Relaxed structures: CrMnSb2O8

One point defect at a time was put into CrMnSb2O8: Cr-on-Sb antisite; Mn-on-Sb antisite; He interstitial. The perfect cell has 24 atoms. Its lattice was held, and the atoms relaxed.

A neutral Cr-on-Sb antisite in CrMnSb2O8 (Cmmm), 24-atom cell, spin-polarized, not the ground state, relaxed in r2SCAN:
24
Lattice="-6.418 0 0 0 -6.7559 0 3.209 3.3779 6.0907" pbc="T T T"
O -3.209 -5.418 0.017
O -3.209 -1.338 0.017
Mn 0 0 0.056
O -4.431 -3.378 1.477
O -1.987 -3.378 1.477
Sb 0 -3.378 1.512
O -5.185 0 1.496
Cr -3.209 0 1.517
O -1.233 0 1.496
O 0 -4.675 3.047
O 0 -2.081 3.047
O -3.209 -1.309 3.027
Cr 0 0 2.994
O -3.209 1.309 3.027
Cr -3.209 -3.378 3.057
Sb -3.209 0 4.502
O -1.986 -3.378 4.618
Sb 0 -3.378 4.641
O 1.986 -3.378 4.618
O -1.211 0 4.6
O 1.211 0 4.6
O -3.209 -1.307 6.081
Mn 0 0 6.082
O -3.209 1.307 6.081

A neutral Cr-on-Sb antisite in CrMnSb2O8 (Cmmm), 24-atom cell, spin-polarized, not the ground state, relaxed in PBEsol:
24
Lattice="-6.4158 0 0 0 -6.6119 0 3.2079 3.3059 6.1573" pbc="T T T"
O -3.208 -5.308 0.05
Mn -3.208 -3.306 0.001
O -3.208 -1.304 0.05
Mn 0 0 0.057
O -4.416 -3.306 1.506
O -1.999 -3.306 1.506
Sb 0 -3.306 1.53
O -5.179 0 1.526
Cr -3.208 0 1.534
O -1.237 0 1.526
O -3.208 -1.296 3.026
Cr 0 0 3.021
O -3.208 1.296 3.026
O 0 -4.603 3.085
Cr -3.208 -3.306 3.081
O 0 -2.009 3.085
Sb -3.208 0 4.545
O -1.196 0 4.637
O 1.196 0 4.637
O -2.005 -3.306 4.656
Sb 0 -3.306 4.695
O 2.005 -3.306 4.656
O -3.208 -1.306 6.146
O -3.208 1.306 6.146

A neutral Mn-on-Sb antisite in CrMnSb2O8 (Cmmm), 24-atom cell, spin-polarized, not the ground state, relaxed in r2SCAN:
24
Lattice="-6.418 0 0 0 -6.7559 0 3.209 3.3779 6.0907" pbc="T T T"
Mn -3.209 -3.378 0.004
Mn 0 0 0.045
O -3.209 -5.478 0.07
O -3.209 -1.277 0.07
O -4.443 -3.378 1.491
O -1.975 -3.378 1.491
Sb 0 -3.378 1.517
O -5.181 0 1.479
Mn -3.209 0 1.499
O -1.237 0 1.479
Cr -3.209 -3.378 3.041
O -3.209 -1.293 2.995
Cr 0 0 3.007
O -3.209 1.293 2.995
O 0 -4.677 3.059
O 0 -2.079 3.059
Sb -3.209 0 4.497
O -1.986 -3.378 4.607
Sb 0 -3.378 4.64
O 1.986 -3.378 4.607
O -1.222 0 4.598
O 1.222 0 4.598
O -3.209 -1.309 6.076
O -3.209 1.309 6.076

A neutral Mn-on-Sb antisite in CrMnSb2O8 (Cmmm), 24-atom cell, spin-polarized, not the ground state, relaxed in PBEsol:
24
Lattice="-6.4158 0 0 0 -6.6119 0 3.2079 3.3059 6.1573" pbc="T T T"
Mn -3.208 -3.306 0
O -3.208 -5.327 0.078
O -3.208 -1.285 0.078
Mn 0 0 0.056
O -4.42 -3.306 1.51
O -1.996 -3.306 1.51
Sb 0 -3.306 1.533
O -5.195 0 1.506
Mn -3.208 0 1.527
O -1.22 0 1.506
O -3.208 -1.29 3.023
Cr 0 0 3.025
O -3.208 1.29 3.023
O 0 -4.606 3.087
Cr -3.208 -3.306 3.073
O 0 -2.006 3.087
Sb -3.208 0 4.547
O -2.001 -3.306 4.644
O 2.001 -3.306 4.644
O -1.199 0 4.644
O 1.199 0 4.644
Sb 0 -3.306 4.695
O -3.208 -1.306 6.144
O -3.208 1.306 6.144

A neutral He interstitial in CrMnSb2O8 (Cmmm), 24-atom cell, spin-polarized, not the ground state, relaxed in r2SCAN:
{"group": "C2", "cell": {"a": 9.318, "b": 12.181, "c": 6.418, "beta": 133.53}, "sites": [["Cr", "4c", 0.247, 0.5022, 0.996], ["He", "2a", 0, 0.8794, 0], ["Mn", "4c", 0.2488, 0.2523, 0.9981], ["O", "4c", 0.0532, 0.5046, 0.2877], ["O", "4c", 0.0588, 0.2491, 0.2946], ["O", "4c", 0.0605, 0.0008, 0.3084], ["O", "4c", 0.0644, 0.7544, 0.3074], ["O", "4c", 0.2074, 0.377, 0.7633], ["O", "4c", 0.2396, 0.6266, 0.7956], ["O", "4c", 0.2423, 0.1296, 0.801], ["O", "4c", 0.2477, 0.8754, 0.8076], ["Sb", "4c", 0.239, 0.3763, 0.4867], ["Sb", "4c", 0.2493, 0.6279, 0.4987]]}

A neutral He interstitial in CrMnSb2O8 (Cmmm), 24-atom cell, spin-polarized, not the ground state, relaxed in PBEsol:
{"group": "C2", "cell": {"a": 9.213, "b": 12.315, "c": 6.416, "beta": 134.14}, "sites": [["Cr", "4c", 0.2487, 0.0022, 0.9986], ["He", "2a", 0, 0.3786, 0], ["Mn", "4c", 0.2488, 0.7522, 0.9988], ["O", "4c", 0.0489, 0.005, 0.2847], ["O", "4c", 0.0514, 0.749, 0.2876], ["O", "4c", 0.0554, 0.5007, 0.3011], ["O", "4c", 0.0562, 0.2544, 0.2999], ["O", "4c", 0.2054, 0.8765, 0.7669], ["O", "4c", 0.2403, 0.1272, 0.8002], ["O", "4c", 0.2418, 0.6291, 0.8025], ["O", "4c", 0.2483, 0.376, 0.8098], ["Sb", "4c", 0.2382, 0.8769, 0.4866], ["Sb", "4c", 0.2493, 0.1275, 0.4991]]}
